Relaxed structures: WMoCuAl5

In WMoCuAl5, one W atom in 4 was replaced by Cr or Co. All runs used one cell of 32 atoms, in which the atoms and the lattice relaxed.

Cr substituting for W in WMoCuAl5 (P4/mmm), 1 in 4, relaxed in PBEsol (VASP):
{"group": "I4/mmm", "cell": {"a": 7.493, "c": 16.31}, "sites": [["Al", "8h", 0.2458, 0.2458, 0], ["Al", "16n", 0, 0.2493, 0.1302], ["Al", "16n", 0, 0.2499, 0.3697], ["Cr", "2a", 0, 0, 0], ["Cu", "4d", 0, 0.5, 0.25], ["Cu", "4e", 0, 0, 0.2488], ["Mo", "8f", 0.25, 0.25, 0.25], ["W", "2b", 0, 0, 0.5], ["W", "4c", 0, 0.5, 0]]}

Co substituting for W in WMoCuAl5 (P4/mmm), 1 in 4, relaxed in PBEsol (VASP):
{"group": "I4/mmm", "cell": {"a": 7.51, "c": 16.208}, "sites": [["Al", "8h", 0.239, 0.239, 0], ["Al", "16n", 0, 0.2492, 0.3711], ["Al", "16n", 0, 0.2516, 0.1303], ["Co", "2a", 0, 0, 0], ["Cu", "4d", 0, 0.5, 0.25], ["Cu", "4e", 0, 0, 0.2465], ["Mo", "8f", 0.25, 0.25, 0.25], ["W", "2b", 0, 0, 0.5], ["W", "4c", 0, 0.5, 0]]}
